Relaxed structures: InAlN2

The amount of Cd in InAlN2 was varied, by putting it in place of one Al atom (site 3 of 3) in cells of 36 and 24 atoms. In each cell the atoms and the lattice relaxed.

Cd substituting for Al (site 3 of 3) in InAlN2 (Cm), 16.7% Cd, spin-polarized, relaxed in PBE:
24
Lattice="5.5718 1.6776 0.0183 -0.0083 6.7378 -0.007 1.5535 -1.6953 8.6948" pbc="T T T"
In 5.484 1.684 0.185
In 5.501 5.038 0.205
N 4.876 3.362 1.414
N 4.835 6.729 1.365
Al 2.93 6.745 1.547
Al 2.945 3.355 1.596
N 2.315 5.068 2.306
N 2.482 1.662 2.556
Al 0.528 1.667 2.884
Al 6.044 6.742 2.852
N 5.813 5.048 3.743
N 5.547 1.672 3.769
Cd 3.617 5.039 4.142
Al 3.637 1.672 4.175
N 3.189 0.198 5.288
N 3.258 3.149 5.322
In 1.072 0.015 5.634
In 1.139 3.344 5.664
N 6.18 3.358 6.938
N 6.202 6.728 6.885
In 4.078 0.004 7.242
In 4.072 3.334 7.318
N 3.608 5.074 8.531
N 3.637 1.634 8.593
